Relaxed structures: H2PbFe2As2O10

Biaxial strain was applied to H2PbFe2As2O10 in the (100) plane. Positive strain is tensile. The atoms and the rest of the lattice relaxed, so that the only stress is the imposed one.

H2PbFe2As2O10 (C2/m), spin-polarized, relaxed in PBE (VASP):
{"group": "C2/m", "cell": {"a": 9.344, "b": 6.256, "c": 7.727, "beta": 114.96}, "sites": [["As", "4i", 0.0819, 0.5, 0.7839], ["Fe", "4f", 0.25, 0.25, 0.5], ["H", "4i", 0.2209, 0, 0.7431], ["O", "4i", 0.1834, 0, 0.6017], ["O", "4i", 0.1877, 0.5, 0.6399], ["O", "4i", 0.2224, 0.5, 0.011], ["O", "8j", 0.0355, 0.2732, 0.2689], ["Pb", "2a", 0, 0, 0]]}

H2PbFe2As2O10 (C2/m), -1% biaxial strain in the (100) plane, spin-polarized, relaxed in PBE (VASP):
{"group": "C2/m", "cell": {"a": 9.391, "b": 6.193, "c": 7.65, "beta": 114.71}, "sites": [["As", "4i", 0.0817, 0.5, 0.7844], ["Fe", "4f", 0.25, 0.25, 0.5], ["H", "4i", 0.2233, 0, 0.7479], ["O", "4i", 0.185, 0, 0.6047], ["O", "4i", 0.1879, 0.5, 0.6401], ["O", "4i", 0.2218, 0.5, 0.0124], ["O", "8j", 0.0354, 0.2718, 0.2693], ["Pb", "2a", 0, 0, 0]]}

H2PbFe2As2O10 (C2/m), -2% biaxial strain in the (100) plane, spin-polarized, relaxed in PBE (VASP):
{"group": "C2/m", "cell": {"a": 9.44, "b": 6.131, "c": 7.573, "beta": 114.36}, "sites": [["As", "4i", 0.0813, 0.5, 0.7846], ["Fe", "4f", 0.25, 0.25, 0.5], ["H", "4i", 0.2256, 0, 0.7527], ["O", "4i", 0.186, 0, 0.6077], ["O", "4i", 0.188, 0.5, 0.6398], ["O", "4i", 0.2209, 0.5, 0.0132], ["O", "8j", 0.0354, 0.2705, 0.2698], ["Pb", "2a", 0, 0, 0]]}

H2PbFe2As2O10 (C2/m), -3% biaxial strain in the (100) plane, spin-polarized, relaxed in PBE (VASP):
{"group": "C2/m", "cell": {"a": 9.491, "b": 6.068, "c": 7.496, "beta": 113.91}, "sites": [["As", "4i", 0.0805, 0.5, 0.7844], ["Fe", "4f", 0.25, 0.25, 0.5], ["H", "4i", 0.228, 0, 0.7575], ["O", "4i", 0.1869, 0, 0.6107], ["O", "4i", 0.1881, 0.5, 0.6395], ["O", "4i", 0.2195, 0.5, 0.0133], ["O", "8j", 0.0356, 0.2692, 0.2707], ["Pb", "2a", 0, 0, 0]]}

H2PbFe2As2O10 (C2/m), -3% biaxial strain in the (100) plane, other dimensions held, spin-polarized, relaxed in PBE (VASP):
{"group": "C2/m", "cell": {"a": 9.296, "b": 6.068, "c": 7.496, "beta": 114.31}, "sites": [["As", "4i", 0.0817, 0.5, 0.787], ["Fe", "4f", 0.25, 0.25, 0.5], ["H", "4i", 0.2233, 0, 0.7533], ["O", "4i", 0.1829, 0, 0.6066], ["O", "4i", 0.1896, 0.5, 0.6421], ["O", "4i", 0.2217, 0.5, 0.0182], ["O", "8j", 0.0357, 0.2686, 0.2692], ["Pb", "2a", 0, 0, 0]]}
